Ag2ZnSnS2Te2 (Aem2)

This crystal was built from Ag2ZnSnS2Te2 (Fmm2) by rearranging the Ag and Sn atoms into a pattern of space group Aem2.

Method
The geometry is from PBEsol (GPAW, 550 eV cutoff) under symmetry constraints. Values from the machine-learned potential MACE-MPA-0 follow a separate relaxation.

Computing times, on virtual CPUs of a shared Intel Xeon server
Method | k-points | One run
PBEsol (GPAW) | 4×4×4 | 5 min on 8 CPUs
r2SCAN (GPAW) | 4×4×4 | 9.3 min on 8 CPUs
MACE-MPA-0 | n/a | under 1 s on 1 CPU
One run is the wall time to compute the 16-atom cell from scratch, at fixed geometry with those k-points, plus any analysis of its bands, orbitals and charges, which differs between methods.

The formation energy's elemental references include the S8 molecule. The density of states is a broadened average over interpolated bands, and can be 20% or more from the value at the Fermi level itself.

Structure
The crystal is orthorhombic (Aem2). Its primitive cell in POSCAR format:
Ag2ZnSnS2Te2
1.0
0 -4.3529 -5.7567
0 -4.3529 5.7567
-8.4424 0 0
S Zn Ag Sn Te
4 2 4 2 4
Direct
0.1049 0.8951 0.2368
0.6144 0.3856 0.7355
0.1144 0.8856 0.7645
0.6049 0.3951 0.2632
0.7158 0.2842 0.5045
0.2158 0.7842 0.9955
0.2678 0.2322 0.75
0.7678 0.7322 0.75
0.2117 0.7883 0.5016
0.7117 0.2883 0.9984
0.733 0.767 0.25
0.233 0.267 0.25
0.6041 0.9069 0.5176
0.1041 0.4069 0.9824
0.0931 0.3959 0.5176
0.5931 0.8959 0.9824

Stability
At 0 K, MACE-MPA-0 finds it unstable, with imaginary vibration at the zone centre (down to 34i cm⁻¹). In PBEsol another ordering, of space group Fmm2, lies 40 meV/atom lower.

Properties
Property | Method and value
Formation energy (eV/atom) | PBEsol gives −0.194, MACE-MPA-0 gives −0.227
Volume per atom (Å³) | PBEsol gives 26.44, MACE-MPA-0 gives 28.24
Density of states within 0.4 eV of E_F (states/eV per atom) | PBEsol gives 0.32

It has no band gap in PBEsol, and the states at the Fermi level are mainly Ag d, S p and Te p.